Relaxed structures: WMo2ReS8

Biaxial strain was applied to a sheet of WMo2ReS8 in its plane. Positive strain is tensile. Only the atoms relaxed in the strained cells.

A sheet of WMo2ReS8, relaxed in PBE (Quantum ESPRESSO):
12
Lattice="11.1576 0 0 0 3.1799 0 0 0 16.2029" pbc="T T F"
S 3.753 0 6.534
S 9.272 0 6.524
S 6.518 1.59 6.54
S 0.922 1.59 6.617
Mo 5.589 0 8.103
Re 11.044 0 8.103
Mo 2.891 1.59 8.103
W 8.351 1.59 8.103
S 0.922 1.59 9.59
S 3.753 0 9.673
S 9.272 0 9.683
S 6.518 1.59 9.666

A sheet of WMo2ReS8, -2.4% biaxial strain in its plane, relaxed in PBE (Quantum ESPRESSO):
12
Lattice="10.891 0 0 0 3.105 0 0 0 16.2029" pbc="T T F"
S 3.649 0 6.501
S 9.062 0 6.476
S 6.369 1.553 6.515
S 0.898 1.553 6.568
Mo 5.445 0 8.103
Re 10.781 0 8.103
Mo 2.801 1.553 8.103
W 8.178 1.553 8.103
S 0.898 1.553 9.638
S 3.649 0 9.706
S 9.062 0 9.731
S 6.369 1.553 9.691

A sheet of WMo2ReS8, -1.2% biaxial strain in its plane, relaxed in PBE (Quantum ESPRESSO):
12
Lattice="11.0249 0 0 0 3.1432 0 0 0 16.2029" pbc="T T F"
S 3.704 0 6.516
S 9.165 0 6.499
S 6.443 1.572 6.528
S 0.912 1.572 6.597
Mo 5.517 0 8.103
Re 10.907 0 8.103
Mo 2.853 1.572 8.103
W 8.263 1.572 8.103
S 0.912 1.572 9.61
S 3.704 0 9.69
S 9.165 0 9.707
S 6.443 1.572 9.679

A sheet of WMo2ReS8, +1.2% biaxial strain in its plane, relaxed in PBE (Quantum ESPRESSO):
12
Lattice="11.2927 0 0 0 3.2195 0 0 0 16.2029" pbc="T T F"
S 3.798 0 6.552
S 9.388 0 6.551
S 0.93 1.61 6.63
S 6.594 1.61 6.553
Mo 5.659 0 8.103
Re 11.198 0 8.103
Mo 2.915 1.61 8.103
W 8.445 1.61 8.103
S 0.93 1.61 9.576
S 3.798 0 9.654
S 9.388 0 9.656
S 6.594 1.61 9.653

A sheet of WMo2ReS8, +2.4% biaxial strain in its plane, relaxed in PBE (Quantum ESPRESSO):
12
Lattice="11.4266 0 0 0 3.2577 0 0 0 16.2029" pbc="T T F"
S 3.838 0 6.569
S 9.507 0 6.573
S 0.935 1.629 6.641
S 6.673 1.629 6.567
Mo 5.728 0 8.103
Re 11.354 0 8.103
Mo 2.931 1.629 8.103
W 8.544 1.629 8.103
S 3.838 0 9.637
S 9.507 0 9.633
S 0.935 1.629 9.566
S 6.673 1.629 9.64
